Relaxed structures from a DFT study of Li on W's site in WS2 (P63/mmc)

They can include metastable forms and reference structures, such as a clean host or a free molecule. Learned potentials proposed many of the starting structures, and made any amorphous part.

A periodic cell (LiS36W17, charge -3), relaxed in r2SCAN+rVV10:
54
Lattice="9.5115 0 0 4.7557 8.2372 0 0 0 12.4942" pbc="T T T"
S 7.95 6.419 1.541
S 11.089 6.409 1.547
S 1.642 0.869 1.568
S 4.751 0.917 1.551
S 7.874 0.887 1.576
S 3.163 3.661 1.569
S 6.364 3.66 1.575
S 9.503 3.74 1.57
S 4.762 6.432 1.579
W 3.184 1.811 3.115
W 6.306 1.807 3.117
Li 9.517 1.848 3.134
W 4.757 4.578 3.119
W 7.941 4.635 3.117
W 11.084 4.604 3.117
W 6.401 7.302 3.116
W 9.506 7.317 3.116
W 12.637 7.3 3.119
S 1.645 0.868 4.663
S 4.751 0.914 4.681
S 7.87 0.878 4.665
S 3.161 3.658 4.665
S 6.365 3.657 4.658
S 9.503 3.738 4.665
S 4.764 6.433 4.657
S 7.949 6.421 4.691
S 11.089 6.406 4.686
S 3.167 1.829 7.803
S 6.342 1.827 7.803
S 9.511 1.83 7.806
S 4.755 4.576 7.809
S 7.928 4.575 7.804
S 11.093 4.574 7.803
S 6.34 7.322 7.805
S 9.511 7.323 7.807
S 12.678 7.324 7.803
W 1.591 0.917 9.369
W 4.758 0.924 9.369
W 7.929 0.917 9.369
W 3.171 3.662 9.37
W 6.348 3.662 9.369
W 9.516 3.667 9.37
W 4.759 6.415 9.37
W 7.928 6.409 9.37
W 11.104 6.406 9.37
S 3.167 1.827 10.937
S 6.341 1.825 10.937
S 9.511 1.829 10.933
S 4.755 4.575 10.931
S 7.926 4.575 10.934
S 11.095 4.574 10.936
S 6.342 7.324 10.936
S 9.513 7.321 10.933
S 12.679 7.325 10.937

A periodic cell (LiS36W17, charge -3, atomic moments summing to 1.6 μB), relaxed in r2SCAN+rVV10:
54
Lattice="9.5115 0 0 4.7557 8.2372 0 0 0 12.4942" pbc="T T T"
S 4.778 0.904 1.53
S 11.09 6.44 1.53
S 1.655 0.873 1.557
S 7.905 0.907 1.573
S 3.126 3.638 1.593
S 6.342 3.667 1.571
S 9.514 3.734 1.56
S 4.759 6.425 1.582
S 7.941 6.412 1.551
W 3.222 1.762 3.121
W 6.303 1.819 3.116
Li 9.552 1.851 3.128
W 4.736 4.57 3.118
W 7.912 4.607 3.118
W 11.052 4.656 3.116
W 6.383 7.293 3.121
W 9.522 7.329 3.119
W 12.638 7.308 3.122
S 3.125 3.641 4.644
S 1.662 0.872 4.687
S 4.783 0.902 4.708
S 7.905 0.9 4.668
S 6.342 3.666 4.663
S 9.512 3.731 4.677
S 4.759 6.422 4.66
S 7.943 6.409 4.688
S 11.09 6.434 4.708
S 3.168 1.828 7.802
S 6.341 1.826 7.801
S 9.51 1.831 7.803
S 4.754 4.577 7.805
S 7.925 4.574 7.803
S 11.092 4.574 7.802
S 6.338 7.322 7.804
S 9.51 7.323 7.805
S 12.679 7.327 7.799
W 1.589 0.918 9.367
W 4.76 0.921 9.369
W 7.93 0.919 9.368
W 3.173 3.663 9.367
W 6.345 3.66 9.367
W 9.515 3.666 9.369
W 4.756 6.413 9.368
W 7.928 6.41 9.368
W 11.103 6.41 9.367
S 3.167 1.827 10.934
S 6.343 1.825 10.936
S 9.511 1.829 10.932
S 4.755 4.575 10.93
S 7.924 4.573 10.931
S 11.095 4.575 10.932
S 6.338 7.323 10.933
S 9.512 7.32 10.931
S 12.679 7.325 10.934

A periodic cell (LiS36W17, charge -1), relaxed in r2SCAN+rVV10:
54
Lattice="9.5115 0 0 4.7557 8.2372 0 0 0 12.4942" pbc="T T T"
S 1.661 0.843 1.544
S 7.861 0.873 1.544
S 7.956 6.384 1.539
S 11.08 6.399 1.54
S 4.756 0.917 1.581
S 3.168 3.675 1.561
S 6.326 3.675 1.557
S 9.504 3.683 1.561
S 4.762 6.486 1.595
W 3.165 1.841 3.11
W 6.327 1.847 3.112
Li 9.525 1.779 3.106
W 4.744 4.608 3.111
W 7.943 4.564 3.108
W 11.056 4.579 3.109
W 6.452 7.338 3.115
W 9.515 7.291 3.112
W 12.59 7.349 3.112
S 4.756 0.917 4.641
S 9.505 3.67 4.647
S 4.762 6.482 4.632
S 1.667 0.84 4.684
S 7.864 0.875 4.678
S 3.167 3.675 4.659
S 6.328 3.675 4.664
S 7.959 6.377 4.683
S 11.08 6.395 4.683
S 3.17 1.829 7.795
S 6.34 1.829 7.793
S 9.511 1.829 7.794
S 4.754 4.577 7.796
S 7.927 4.574 7.794
S 11.094 4.574 7.793
S 6.34 7.322 7.795
S 9.51 7.321 7.796
S 12.68 7.323 7.792
W 1.591 0.919 9.355
W 4.761 0.921 9.355
W 7.931 0.92 9.354
W 3.174 3.665 9.354
W 6.347 3.665 9.354
W 9.516 3.665 9.354
W 4.759 6.414 9.355
W 7.929 6.41 9.354
W 11.103 6.41 9.354
S 3.168 1.829 10.916
S 6.341 1.829 10.915
S 9.51 1.829 10.915
S 4.754 4.577 10.912
S 7.926 4.574 10.915
S 11.094 4.576 10.914
S 6.34 7.322 10.915
S 9.511 7.321 10.912
S 12.678 7.324 10.915

A periodic cell (LiS36W17, charge -1, atomic moments summing to 1.7 μB), relaxed in r2SCAN+rVV10:
54
Lattice="9.5115 0 0 4.7557 8.2372 0 0 0 12.4942" pbc="T T T"
S 7.944 6.419 1.542
S 1.649 0.866 1.557
S 4.763 0.911 1.56
S 7.886 0.892 1.562
S 3.15 3.652 1.578
S 6.36 3.657 1.577
S 9.501 3.748 1.56
S 4.759 6.426 1.576
S 11.094 6.418 1.556
W 3.176 1.79 3.116
W 6.328 1.801 3.12
Li 9.518 1.845 3.133
W 4.75 4.572 3.118
W 7.942 4.623 3.119
W 11.064 4.606 3.119
W 6.388 7.311 3.117
W 9.511 7.322 3.118
W 12.649 7.322 3.117
S 1.649 0.864 4.678
S 4.761 0.91 4.676
S 7.881 0.889 4.68
S 3.151 3.651 4.658
S 6.359 3.657 4.661
S 9.502 3.75 4.681
S 4.76 6.427 4.659
S 7.943 6.419 4.694
S 11.095 6.419 4.68
S 3.169 1.828 7.808
S 6.34 1.828 7.807
S 9.511 1.829 7.808
S 4.754 4.575 7.81
S 7.926 4.575 7.808
S 11.094 4.575 7.807
S 6.34 7.322 7.809
S 9.51 7.322 7.81
S 12.681 7.323 7.807
W 1.59 0.919 9.369
W 4.76 0.921 9.369
W 7.931 0.919 9.368
W 3.173 3.664 9.368
W 6.346 3.664 9.368
W 9.516 3.665 9.368
W 4.76 6.412 9.369
W 7.929 6.41 9.368
W 11.103 6.41 9.368
S 3.168 1.829 10.93
S 6.341 1.828 10.93
S 9.51 1.83 10.928
S 4.754 4.575 10.926
S 7.926 4.574 10.928
S 11.094 4.575 10.928
S 6.34 7.322 10.929
S 9.511 7.321 10.927
S 12.68 7.323 10.929

A periodic cell (LiS36W17, charge +1), relaxed in r2SCAN+rVV10:
54
Lattice="9.5115 0 0 4.7557 8.2372 0 0 0 12.4942" pbc="T T T"
S 1.659 0.864 1.541
S 7.943 6.424 1.526
S 11.088 6.415 1.549
S 4.783 0.912 1.56
S 7.914 0.891 1.558
S 3.132 3.639 1.585
S 6.36 3.648 1.585
S 9.487 3.755 1.551
S 4.765 6.416 1.568
W 3.175 1.764 3.108
W 6.337 1.792 3.146
Li 9.53 1.855 3.136
W 4.746 4.567 3.118
W 7.931 4.643 3.117
W 11.043 4.619 3.125
W 6.395 7.292 3.119
W 9.516 7.328 3.118
W 12.648 7.333 3.091
S 3.128 3.641 4.648
S 1.644 0.85 4.686
S 4.752 0.908 4.684
S 7.894 0.909 4.685
S 6.358 3.663 4.668
S 9.505 3.767 4.697
S 4.752 6.424 4.653
S 7.946 6.42 4.709
S 11.104 6.436 4.678
S 3.172 1.828 7.812
S 6.34 1.826 7.811
S 9.511 1.829 7.81
S 4.754 4.574 7.812
S 7.927 4.574 7.81
S 11.094 4.573 7.809
S 6.339 7.319 7.811
S 9.509 7.322 7.813
S 12.683 7.322 7.81
W 1.589 0.919 9.368
W 4.761 0.92 9.371
W 7.931 0.919 9.368
W 3.173 3.664 9.368
W 6.346 3.663 9.366
W 9.515 3.665 9.368
W 4.759 6.412 9.37
W 7.928 6.409 9.368
W 11.102 6.411 9.367
S 3.166 1.829 10.928
S 6.343 1.83 10.927
S 9.51 1.831 10.926
S 4.753 4.575 10.925
S 7.923 4.576 10.925
S 11.095 4.577 10.924
S 6.34 7.323 10.926
S 9.51 7.319 10.924
S 12.678 7.324 10.926

A periodic cell (LiS36W17, charge -2, atomic moments summing to 0.8 μB), relaxed in r2SCAN+rVV10:
54
Lattice="9.5115 0 0 4.7557 8.2372 0 0 0 12.4942" pbc="T T T"
S 7.95 6.402 1.546
S 11.088 6.422 1.543
S 1.671 0.853 1.554
S 4.772 0.912 1.565
S 7.89 0.892 1.57
S 3.139 3.652 1.583
S 6.339 3.668 1.569
S 9.506 3.733 1.569
S 4.759 6.447 1.586
W 3.189 1.791 3.119
W 6.328 1.831 3.12
Li 9.551 1.836 3.13
W 4.737 4.583 3.118
W 7.917 4.596 3.121
W 11.046 4.625 3.119
W 6.41 7.304 3.118
W 9.518 7.314 3.119
W 12.624 7.331 3.119
S 1.674 0.85 4.686
S 4.772 0.911 4.675
S 7.887 0.889 4.674
S 3.14 3.653 4.654
S 6.337 3.669 4.671
S 9.506 3.734 4.671
S 4.759 6.446 4.652
S 7.95 6.402 4.692
S 11.089 6.42 4.694
S 3.168 1.828 7.807
S 6.34 1.828 7.806
S 9.51 1.829 7.806
S 4.753 4.576 7.809
S 7.925 4.574 7.807
S 11.093 4.575 7.806
S 6.339 7.323 7.808
S 9.51 7.322 7.809
S 12.679 7.324 7.805
W 1.589 0.919 9.368
W 4.76 0.921 9.368
W 7.931 0.92 9.367
W 3.173 3.664 9.367
W 6.346 3.664 9.368
W 9.515 3.665 9.367
W 4.759 6.413 9.367
W 7.928 6.41 9.368
W 11.102 6.411 9.367
S 3.167 1.828 10.929
S 6.341 1.828 10.929
S 9.51 1.83 10.928
S 4.753 4.575 10.925
S 7.926 4.574 10.927
S 11.094 4.575 10.927
S 6.339 7.322 10.928
S 9.511 7.32 10.926
S 12.679 7.323 10.929

A periodic cell (LiS36W17, charge -2, atomic moments summing to 2.4 μB), relaxed in r2SCAN+rVV10:
54
Lattice="9.5115 0 0 4.7557 8.2372 0 0 0 12.4942" pbc="T T T"
S 4.766 0.908 1.548
S 11.092 6.425 1.549
S 1.638 0.879 1.551
S 7.897 0.899 1.556
S 3.148 3.651 1.581
S 6.355 3.659 1.579
S 9.506 3.73 1.55
S 4.759 6.423 1.58
S 7.94 6.418 1.551
W 3.193 1.788 3.119
W 6.315 1.802 3.12
Li 9.531 1.849 3.127
W 4.746 4.571 3.119
W 7.942 4.614 3.119
W 11.07 4.616 3.119
W 6.379 7.316 3.12
W 9.515 7.326 3.119
W 12.645 7.315 3.12
S 1.64 0.877 4.69
S 4.766 0.907 4.691
S 7.894 0.898 4.686
S 3.149 3.651 4.657
S 6.355 3.659 4.658
S 9.506 3.729 4.689
S 4.759 6.423 4.66
S 7.941 6.416 4.688
S 11.092 6.423 4.69
S 3.169 1.828 7.805
S 6.341 1.827 7.804
S 9.51 1.83 7.805
S 4.754 4.576 7.807
S 7.926 4.574 7.805
S 11.094 4.574 7.804
S 6.338 7.323 7.806
S 9.509 7.322 7.808
S 12.681 7.325 7.803
W 1.589 0.919 9.367
W 4.76 0.921 9.368
W 7.931 0.919 9.367
W 3.173 3.664 9.367
W 6.346 3.663 9.367
W 9.515 3.665 9.367
W 4.758 6.412 9.368
W 7.928 6.409 9.367
W 11.103 6.41 9.367
S 3.168 1.828 10.931
S 6.343 1.827 10.931
S 9.51 1.829 10.93
S 4.755 4.574 10.928
S 7.925 4.573 10.928
S 11.094 4.575 10.929
S 6.339 7.323 10.93
S 9.51 7.32 10.927
S 12.68 7.324 10.93

A periodic cell (LiS36W17, atomic moments summing to 0.8 μB), relaxed in r2SCAN+rVV10:
54
Lattice="9.5115 0 0 4.7557 8.2372 0 0 0 12.4942" pbc="T T T"
S 1.645 0.86 1.543
S 7.868 0.878 1.536
S 9.498 3.718 1.548
S 7.945 6.408 1.535
S 11.087 6.404 1.548
S 4.757 0.912 1.564
S 3.164 3.659 1.566
S 6.351 3.656 1.568
S 4.761 6.444 1.572
W 3.165 1.811 3.111
W 6.327 1.809 3.116
Li 9.51 1.812 3.108
W 4.752 4.585 3.11
W 7.954 4.599 3.111
W 11.064 4.582 3.11
W 6.405 7.329 3.109
W 9.511 7.313 3.11
W 12.631 7.334 3.102
S 4.758 6.445 4.643
S 1.645 0.856 4.679
S 4.752 0.91 4.659
S 7.866 0.88 4.682
S 3.163 3.661 4.654
S 6.351 3.66 4.656
S 9.501 3.714 4.669
S 7.946 6.406 4.685
S 11.091 6.407 4.668
S 3.171 1.827 7.798
S 6.34 1.827 7.797
S 9.511 1.828 7.797
S 4.755 4.575 7.799
S 7.927 4.574 7.796
S 11.094 4.573 7.795
S 6.34 7.321 7.797
S 9.51 7.321 7.799
S 12.682 7.322 7.796
W 1.591 0.919 9.356
W 4.761 0.92 9.357
W 7.932 0.919 9.355
W 3.174 3.665 9.355
W 6.347 3.664 9.354
W 9.517 3.665 9.355
W 4.76 6.413 9.356
W 7.93 6.41 9.355
W 11.103 6.41 9.354
S 3.167 1.829 10.916
S 6.342 1.829 10.915
S 9.51 1.83 10.914
S 4.754 4.576 10.912
S 7.926 4.575 10.913
S 11.095 4.576 10.913
S 6.34 7.323 10.915
S 9.51 7.319 10.912
S 12.679 7.323 10.914

A periodic cell (LiS36W17, atomic moments summing to 2.3 μB), relaxed in r2SCAN+rVV10:
54
Lattice="9.5115 0 0 4.7557 8.2372 0 0 0 12.4942" pbc="T T T"
S 4.758 0.901 1.539
S 9.491 3.762 1.548
S 7.944 6.421 1.529
S 11.086 6.423 1.534
S 1.64 0.848 1.558
S 7.913 0.899 1.592
S 3.139 3.643 1.57
S 6.353 3.657 1.563
S 4.756 6.405 1.561
W 3.176 1.786 3.111
W 6.312 1.813 3.109
Li 9.563 1.877 3.109
W 4.744 4.562 3.109
W 7.93 4.632 3.11
W 11.058 4.612 3.108
W 6.384 7.283 3.108
W 9.513 7.323 3.11
W 12.653 7.289 3.11
S 7.913 0.896 4.628
S 3.138 3.644 4.649
S 1.643 0.848 4.661
S 4.761 0.901 4.681
S 6.353 3.656 4.655
S 9.488 3.76 4.67
S 4.758 6.404 4.658
S 7.943 6.421 4.69
S 11.085 6.42 4.685
S 3.169 1.827 7.797
S 6.34 1.826 7.797
S 9.51 1.828 7.797
S 4.753 4.573 7.798
S 7.924 4.573 7.797
S 11.094 4.573 7.796
S 6.339 7.319 7.798
S 9.51 7.32 7.799
S 12.68 7.321 7.796
W 1.589 0.918 9.356
W 4.76 0.919 9.356
W 7.931 0.918 9.356
W 3.173 3.663 9.356
W 6.346 3.663 9.355
W 9.516 3.664 9.355
W 4.76 6.41 9.356
W 7.929 6.409 9.355
W 11.101 6.409 9.355
S 3.167 1.827 10.915
S 6.34 1.827 10.915
S 9.51 1.829 10.914
S 4.753 4.573 10.913
S 7.924 4.574 10.913
S 11.094 4.574 10.914
S 6.339 7.319 10.913
S 9.51 7.319 10.912
S 12.679 7.321 10.914

A periodic cell (LiS36W17, charge -5), relaxed in r2SCAN+rVV10:
54
Lattice="9.5115 0 0 4.7557 8.2372 0 0 0 12.4942" pbc="T T T"
S 4.76 0.909 1.525
S 7.945 6.421 1.548
S 11.091 6.424 1.533
S 1.63 0.884 1.569
S 7.886 0.895 1.563
S 3.156 3.654 1.575
S 6.356 3.659 1.571
S 9.509 3.728 1.564
S 4.762 6.427 1.586
W 3.216 1.793 3.119
W 6.286 1.806 3.112
Li 9.52 1.848 3.132
W 4.752 4.574 3.117
W 7.937 4.627 3.112
W 11.084 4.632 3.115
W 6.391 7.303 3.123
W 9.514 7.327 3.118
W 12.632 7.288 3.124
S 1.64 0.881 4.674
S 4.766 0.909 4.708
S 7.884 0.888 4.676
S 3.154 3.655 4.659
S 6.361 3.66 4.652
S 9.508 3.723 4.671
S 4.76 6.421 4.663
S 7.946 6.418 4.688
S 11.088 6.416 4.704
S 3.176 1.828 7.803
S 6.34 1.815 7.785
S 9.516 1.833 7.801
S 4.767 4.582 7.793
S 7.918 4.574 7.808
S 11.093 4.578 7.804
S 6.327 7.317 7.804
S 9.515 7.323 7.792
S 12.675 7.336 7.786
W 1.593 0.914 9.366
W 4.769 0.905 9.369
W 7.927 0.923 9.369
W 6.337 3.633 9.367
W 3.187 3.673 9.369
W 9.515 3.665 9.371
W 4.739 6.411 9.37
W 7.932 6.422 9.369
W 11.098 6.421 9.368
S 3.173 1.829 10.937
S 9.518 1.829 10.936
S 4.771 4.579 10.945
S 7.913 4.573 10.927
S 11.094 4.581 10.932
S 6.329 7.321 10.935
S 9.516 7.323 10.947
S 12.675 7.333 10.945
S 6.344 1.815 10.958

A periodic cell (LiS36W17, charge -4, atomic moments summing to 0.8 μB), relaxed in r2SCAN+rVV10:
54
Lattice="9.5115 0 0 4.7557 8.2372 0 0 0 12.4942" pbc="T T T"
S 4.755 0.913 1.538
S 7.947 6.42 1.546
S 11.09 6.416 1.541
S 1.635 0.878 1.569
S 7.881 0.892 1.57
S 3.159 3.657 1.573
S 6.36 3.66 1.573
S 9.506 3.734 1.565
S 4.762 6.43 1.583
W 3.201 1.802 3.118
W 6.296 1.806 3.115
Li 9.522 1.849 3.131
W 4.754 4.576 3.118
W 7.939 4.63 3.115
W 11.084 4.618 3.116
W 6.395 7.303 3.12
W 9.51 7.322 3.118
W 12.634 7.294 3.122
S 1.642 0.875 4.671
S 4.758 0.91 4.696
S 7.879 0.884 4.67
S 3.158 3.657 4.662
S 6.363 3.659 4.655
S 9.505 3.729 4.669
S 4.762 6.426 4.661
S 7.947 6.419 4.69
S 11.089 6.411 4.696
S 3.17 1.829 7.802
S 6.341 1.822 7.795
S 9.512 1.831 7.803
S 4.759 4.579 7.801
S 7.924 4.574 7.804
S 11.093 4.576 7.802
S 6.335 7.32 7.803
S 9.513 7.323 7.801
S 12.677 7.329 7.794
W 1.592 0.916 9.367
W 4.762 0.918 9.369
W 7.928 0.919 9.368
W 3.177 3.666 9.369
W 6.343 3.651 9.368
W 9.515 3.667 9.37
W 4.751 6.414 9.369
W 7.929 6.413 9.369
W 11.103 6.412 9.368
S 3.169 1.828 10.938
S 6.343 1.821 10.945
S 9.513 1.829 10.934
S 4.761 4.576 10.936
S 7.92 4.574 10.931
S 11.095 4.576 10.934
S 6.337 7.323 10.936
S 9.514 7.322 10.938
S 12.678 7.328 10.94

A periodic cell (LiS36W17, atomic moments summing to 0.8 μB), relaxed in r2SCAN+rVV10:
54
Lattice="9.5115 0 0 4.7557 8.2372 0 0 0 12.4942" pbc="T T T"
S 9.513 3.689 1.522
S 7.947 6.372 1.53
S 11.101 6.359 1.543
S 1.625 0.834 1.567
S 7.896 0.834 1.567
S 4.762 0.858 1.555
S 3.189 3.608 1.558
S 6.382 3.591 1.569
S 4.772 6.393 1.578
W 6.335 1.727 3.118
W 3.18 1.757 3.109
W 4.779 4.527 3.107
W 11.09 4.533 3.095
W 7.988 4.561 3.094
W 6.415 7.288 3.116
W 9.52 7.264 3.107
W 12.635 7.273 3.114
Li 9.554 1.818 3.219
S 3.182 3.61 4.649
S 6.386 3.595 4.643
S 9.516 3.647 4.646
S 4.768 6.383 4.647
S 1.657 0.807 4.693
S 7.837 0.797 4.721
S 4.756 0.853 4.665
S 11.093 6.34 4.667
S 7.959 6.351 4.682
S 3.173 1.831 7.801
S 6.341 1.83 7.8
S 9.512 1.831 7.798
S 4.758 4.577 7.801
S 7.928 4.576 7.799
S 11.097 4.575 7.798
S 6.342 7.322 7.8
S 9.512 7.323 7.801
S 12.684 7.322 7.799
W 1.59 0.92 9.359
W 4.761 0.921 9.361
W 7.932 0.92 9.358
W 3.175 3.666 9.359
W 6.347 3.665 9.359
W 9.517 3.665 9.358
W 4.761 6.413 9.361
W 7.93 6.411 9.36
W 11.103 6.411 9.358
S 3.169 1.831 10.921
S 6.343 1.831 10.92
S 9.512 1.831 10.919
S 4.757 4.577 10.919
S 7.928 4.577 10.918
S 11.097 4.578 10.918
S 6.342 7.325 10.92
S 9.512 7.322 10.918
S 12.681 7.324 10.92

A periodic cell (LiS76W37, charge +1), relaxed in r2SCAN+rVV10:
114
Lattice="-11.0967 -8.2372 0 -12.6819 5.4914 0 -6.341 0 -12.4942" pbc="T T T"
S -15.768 -7.363 -10.948
S -23.744 -4.582 -10.939
S -20.561 -4.599 -10.902
S -14.311 -4.6 -10.915
S -17.447 -4.479 -10.931
S -25.312 -1.857 -10.941
S -12.699 -1.851 -10.943
S -9.555 -1.866 -10.937
S -22.172 -1.838 -10.934
S -19.028 -1.771 -10.937
S -15.853 -1.778 -10.939
S -23.797 0.898 -10.936
S -20.614 0.935 -10.937
S -17.448 0.946 -10.942
S -14.263 0.918 -10.941
S -11.132 0.892 -10.939
S -7.995 0.865 -10.932
S -15.812 3.637 -10.942
S -19.021 3.706 -10.914
W -14.229 -6.477 -9.388
Li -17.441 -6.402 -9.358
W -25.329 -3.68 -9.374
W -22.163 -3.669 -9.369
W -12.706 -3.68 -9.376
W -18.986 -3.583 -9.366
W -15.888 -3.589 -9.375
W -23.758 -0.924 -9.371
W -20.613 -0.888 -9.371
W -17.44 -0.871 -9.372
W -14.258 -0.904 -9.376
W -11.125 -0.935 -9.374
W -8.002 -0.921 -9.384
W -22.212 1.812 -9.372
W -15.846 1.823 -9.376
W -12.687 1.831 -9.373
W -9.55 1.765 -9.357
W -19.03 1.863 -9.374
W -17.364 4.573 -9.368
S -15.777 -7.374 -7.807
S -20.563 -4.594 -7.826
S -14.309 -4.606 -7.841
S -11.117 -4.592 -7.81
S -17.43 -4.472 -7.805
S -25.322 -1.855 -7.81
S -12.702 -1.853 -7.808
S -9.551 -1.861 -7.809
S -22.175 -1.835 -7.807
S -19.025 -1.77 -7.803
S -15.848 -1.776 -7.81
S -20.613 0.939 -7.806
S -17.447 0.948 -7.806
S -14.264 0.917 -7.81
S -11.143 0.889 -7.803
S -8.005 0.877 -7.807
S -15.811 3.634 -7.808
S -19.027 3.709 -7.838
S -12.653 3.654 -7.805
S -17.436 -6.406 -4.686
S -14.266 -6.407 -4.685
S -11.095 -6.406 -4.683
S -22.19 -3.66 -4.684
S -19.021 -3.66 -4.685
S -15.85 -3.66 -4.685
S -12.682 -3.662 -4.684
S -9.512 -3.661 -4.684
S -20.606 -0.915 -4.685
S -17.436 -0.914 -4.683
S -14.267 -0.915 -4.683
S -11.096 -0.913 -4.683
S -7.926 -0.914 -4.686
S -4.755 -0.915 -4.684
S -19.022 1.834 -4.683
S -15.852 1.833 -4.683
S -12.681 1.832 -4.682
S -9.51 1.831 -4.685
S -14.267 4.577 -4.683
W -12.681 -7.321 -3.123
W -20.607 -4.575 -3.124
W -17.436 -4.577 -3.126
W -14.267 -4.577 -3.124
W -11.097 -4.577 -3.123
W -7.926 -4.577 -3.125
W -22.191 -1.83 -3.124
W -19.022 -1.829 -3.125
W -15.852 -1.83 -3.123
W -12.682 -1.831 -3.124
W -9.511 -1.83 -3.125
W -6.341 -1.829 -3.123
W -17.437 0.916 -3.123
W -14.267 0.917 -3.124
W -11.096 0.917 -3.123
W -7.926 0.915 -3.126
W -4.755 0.915 -3.125
W -15.852 3.662 -3.124
W -12.68 3.663 -3.125
S -14.266 -6.407 -1.563
S -11.095 -6.406 -1.563
S -22.191 -3.659 -1.564
S -19.021 -3.66 -1.566
S -15.851 -3.662 -1.564
S -12.682 -3.661 -1.563
S -9.511 -3.66 -1.564
S -6.343 -3.662 -1.565
S -20.607 -0.915 -1.563
S -17.437 -0.915 -1.564
S -14.267 -0.914 -1.564
S -11.096 -0.915 -1.565
S -7.927 -0.914 -1.565
S -4.754 -0.914 -1.564
S -15.852 1.833 -1.564
S -12.682 1.834 -1.564
S -9.509 1.831 -1.565
S -6.341 1.831 -1.566
S -14.266 4.577 -1.563

A periodic cell (LiS76W37, charge -3), relaxed in r2SCAN+rVV10:
114
Lattice="-11.0967 -8.2372 0 -12.6819 5.4914 0 -6.341 0 -12.4942" pbc="T T T"
S -15.772 -7.361 -10.915
S -23.74 -4.585 -10.938
S -20.561 -4.598 -10.913
S -14.3 -4.598 -10.917
S -17.436 -4.473 -10.913
S -25.314 -1.851 -10.937
S -12.709 -1.85 -10.938
S -9.558 -1.858 -10.94
S -22.166 -1.836 -10.934
S -19.025 -1.768 -10.939
S -15.853 -1.778 -10.94
S -23.796 0.9 -10.934
S -20.614 0.944 -10.934
S -14.265 0.918 -10.94
S -11.138 0.89 -10.936
S -8.005 0.865 -10.908
S -17.442 0.955 -10.937
S -15.807 3.644 -10.936
S -19.021 3.708 -10.915
Li -17.434 -6.39 -9.361
W -14.219 -6.449 -9.374
W -25.319 -3.678 -9.374
W -22.157 -3.672 -9.373
W -12.705 -3.678 -9.373
W -18.996 -3.587 -9.374
W -15.864 -3.592 -9.374
W -23.752 -0.93 -9.374
W -20.604 -0.882 -9.373
W -17.437 -0.866 -9.374
W -14.271 -0.899 -9.373
W -11.134 -0.941 -9.373
W -7.993 -0.936 -9.372
W -22.22 1.823 -9.373
W -15.835 1.832 -9.374
W -12.689 1.824 -9.373
W -9.551 1.778 -9.372
W -19.025 1.867 -9.374
W -17.373 4.569 -9.375
S -15.771 -7.362 -7.833
S -20.56 -4.596 -7.833
S -14.3 -4.598 -7.83
S -11.114 -4.592 -7.813
S -17.434 -4.473 -7.834
S -25.314 -1.851 -7.811
S -12.709 -1.851 -7.808
S -9.558 -1.859 -7.806
S -22.166 -1.836 -7.813
S -19.025 -1.768 -7.809
S -15.854 -1.779 -7.807
S -20.613 0.944 -7.813
S -14.265 0.918 -7.807
S -11.138 0.89 -7.809
S -8.007 0.865 -7.833
S -17.442 0.956 -7.81
S -15.807 3.645 -7.812
S -19.019 3.708 -7.832
S -12.643 3.652 -7.809
S -17.437 -6.406 -4.696
S -14.265 -6.407 -4.691
S -11.096 -6.406 -4.682
S -22.192 -3.659 -4.686
S -19.023 -3.66 -4.692
S -15.851 -3.662 -4.692
S -12.681 -3.663 -4.686
S -9.512 -3.662 -4.685
S -20.609 -0.915 -4.685
S -17.438 -0.916 -4.69
S -14.266 -0.915 -4.687
S -11.096 -0.915 -4.688
S -7.927 -0.914 -4.693
S -4.754 -0.914 -4.693
S -19.024 1.832 -4.688
S -15.851 1.831 -4.688
S -12.681 1.833 -4.686
S -9.511 1.831 -4.693
S -14.267 4.579 -4.687
W -12.683 -7.321 -3.122
W -20.608 -4.575 -3.125
W -17.437 -4.575 -3.13
W -14.267 -4.578 -3.125
W -11.097 -4.576 -3.119
W -7.926 -4.577 -3.124
W -22.192 -1.83 -3.12
W -19.024 -1.831 -3.125
W -15.852 -1.832 -3.127
W -12.681 -1.832 -3.124
W -9.51 -1.83 -3.125
W -6.34 -1.828 -3.127
W -17.437 0.916 -3.127
W -14.266 0.916 -3.125
W -11.095 0.917 -3.125
W -7.926 0.915 -3.132
W -4.754 0.916 -3.13
W -15.852 3.663 -3.126
W -12.681 3.664 -3.124
S -14.268 -6.407 -1.56
S -11.097 -6.407 -1.555
S -22.191 -3.66 -1.557
S -19.022 -3.661 -1.563
S -15.851 -3.662 -1.564
S -12.682 -3.661 -1.558
S -9.511 -3.66 -1.558
S -6.341 -3.66 -1.563
S -20.607 -0.916 -1.557
S -17.436 -0.915 -1.565
S -14.267 -0.915 -1.564
S -11.095 -0.915 -1.562
S -7.925 -0.913 -1.566
S -4.755 -0.913 -1.564
S -15.852 1.832 -1.564
S -12.681 1.833 -1.562
S -9.509 1.831 -1.566
S -6.34 1.831 -1.568
S -14.267 4.578 -1.559
